Relaxed structures: Ge3Si3N8

In Ge3Si3N8, one Si atom in 6 was replaced by Al or Ga. All runs used one cell of 28 atoms, in which the atoms and the lattice relaxed.

Ga substituting for Si in Ge3Si3N8 (P-6), 1 in 6, spin-polarized, relaxed in PBEsol (VASP):
28
Lattice="0 0 -6.0227 3.9655 -6.8275 0 -3.957 -6.8226 0" pbc="T T T"
Ge -0.23 -10.952 -4.493
N 0.005 -9.114 -4.496
Ge 1.711 -8.397 -4.515
Ge -1.469 -7.999 -4.51
N 1.404 -6.556 -4.518
N 1.032 -2.329 -4.5
N -2.491 -4.719 -4.418
N -1.193 -11.438 -3.011
N 2.649 -8.846 -3.011
N -1.468 -6.952 -3.011
Si 1.356 -5.631 -3.011
Si -1.665 -5.211 -3.011
N -0.028 -4.555 -3.011
Si 0.234 -2.819 -3.011
N -2.491 -4.719 -1.605
Ge -0.23 -10.952 -1.53
N 0.005 -9.114 -1.527
Ge 1.711 -8.397 -1.507
Ge -1.469 -7.999 -1.512
N 1.404 -6.556 -1.505
N 1.032 -2.329 -1.523
N -1.049 -11.524 0
N 2.642 -8.875 0
N -1.481 -7.046 0
Si 1.43 -5.621 0
Ga -1.633 -5.171 0
N 0.133 -4.496 0
Si 0.27 -2.786 0
